Li4SiGeTe6 (Pmm2)

This crystal was built from Cu2SiTe3 (Imm2) by replacing Cu by Li, then making a 1 + 1 superlattice of Si and Ge (001) planes (on the ordered crystal's own axes).

How was it computed?
Our DFT code relaxed the cell in HSE06, with our DFT code's soft PAW datasets, plane waves to 420 eV, Gaussian smearing of 0.02 eV. A copy was also relaxed with r2SCAN (our DFT code).

Computing times, on virtual CPUs of a shared AMD EPYC server
Method | k-points | One run
HSE06 (our DFT code) | 6×4×2 | 79 s on 4 CPUs
HSE06 (VASP) | 5×3×2 | not given
r2SCAN (our DFT code) | 6×4×2 | 81 s on 1 CPU
TPSS (VASP) | 6×4×2 | not given
TM (VASP) | 6×4×2 | not given
HISS (our DFT code) | 3×2×1 | 80 s on 1 CPU
One run is the wall time to compute the 12-atom cell from scratch, at fixed geometry with those k-points, plus any analysis of its bands, orbitals and charges, which differs between methods. Semilocal runs correct the energies, forces and stresses of HSE06 (VASP) for a coarse k-mesh, and a single run's time leaves them out.

Spin-orbit coupling is left out of the properties listed below, though the crystal holds Te.

Where are the atoms?
The crystal is orthorhombic (Pmm2). Its primitive cell in JSON:
{"lattice_angstrom": [[0.0, 4.2226, 0.0], [0.0, 0.0, 6.4488], [13.1063, 0.0, 0.0]], "species": ["Ge", "Si", "Li", "Li", "Li", "Li", "Te", "Te", "Te", "Te", "Te", "Te"], "fractional": [[0.0, 0.036, 0.0], [0.5, 0.5374, 0.5], [0.0, 0.9994, 0.6634], [0.5, 0.5006, 0.167], [0.0, 0.9994, 0.3366], [0.5, 0.5006, 0.833], [0.0, 0.2894, 0.5], [0.5, 0.7769, 0.0], [0.0, 0.2425, 0.8353], [0.5, 0.7392, 0.3409], [0.0, 0.2425, 0.1647], [0.5, 0.7392, 0.6591]]}

What does the calculation predict?
Property | Method and value
Band gap (eV) | HSE06 gives 0.72, r2SCAN gives 0.29
Formation energy (eV/atom) | HSE06 gives −0.606, r2SCAN gives −0.608
Volume per atom (Å³) | HSE06 gives 29.74, r2SCAN gives 29.98

In HSE06 the gap is indirect; the valence edge is mainly Te p. PBEsol in the program GPAW disagrees on the band gap, giving 0.00 eV. The hybrid HISS in our DFT code disagrees on the band gap, giving 1.00 eV.

What is known of its stability?
At 0 K, the machine-learned potential PET-OMAD-S+D3(BJ) finds a vibration that is very soft or unstable.